Computed properties of PbSi6C2Ge5 (R3m)

PbSi6C2Ge5 was built from SnSi6C2Ge5 (R3m; itself made from SiGe by substitution) by replacing Sn by Pb.

How was it computed?
The geometry is from r2SCAN (500 eV cutoff) under symmetry constraints. Values from the hybrid HSE06 and PBEsol follow a separate relaxation.

Computing times, on virtual CPUs of a shared AMD EPYC server
Method | k-points | One run
r2SCAN | 9×9×9 | 4.3 min on 1 CPU
PBEsol | 9×9×9 | 2.1 min on 1 CPU
r2SCAN+rVV10 | 9×9×9 | 69 s on 2 CPUs
HSE06 | 9×9×9 | 1.7 min on 16 CPUs
One run is the wall time to compute the 14-atom cell from scratch, at fixed geometry with those k-points, plus any analysis of its bands, orbitals and charges, which differs between methods.

The formation energy's elemental references include diamond-cubic C. HSE06 tends to make a metal's bands too wide and its moments too large, so a GGA is often nearer to measurement. The density of states is a broadened average over interpolated bands, and can be 20% or more from the value at the Fermi level itself.

What does the calculation predict?
Property | r2SCAN | HSE06 | PBEsol
Formation energy (eV/atom) | 0.317 | 0.359 | 0.335
Volume per atom (Å³) | 19.31 | 19.24 | 19.19
Bulk modulus (GPa) | n/a | n/a | 87
Density of states within 0.4 eV of E_F (states/eV per atom) | 0.07 | 0.04 | 0.10

It has no band gap in r2SCAN. It has none in HSE06 either.

What is known of its stability?
At 0 K, r2SCAN finds no imaginary vibration at the zone centre. In r2SCAN it is unstable against its elements.

Where are the atoms?
The crystal is trigonal (R3m). Its primitive cell in POSCAR format:
PbSi6C2Ge5
1.0
-3.7928 0 0
1.8964 -3.2847 0
1.8964 1.0949 21.6983
C Si Ge Pb
2 6 5 1
Direct
0.2119 0.606 0.8179
0.352 0.176 0.5279
0.9946 0.9973 0.9919
0.5621 0.281 0.8431
0.1535 0.5768 0.7303
0.2947 0.1473 0.442
0.8607 0.4304 0.2911
0.4276 0.7138 0.1414
0.6353 0.3177 0.953
0.7939 0.897 0.6909
0.9339 0.467 0.4009
0.5011 0.7505 0.2516
0.0681 0.0341 0.1022
0.7105 0.8553 0.5658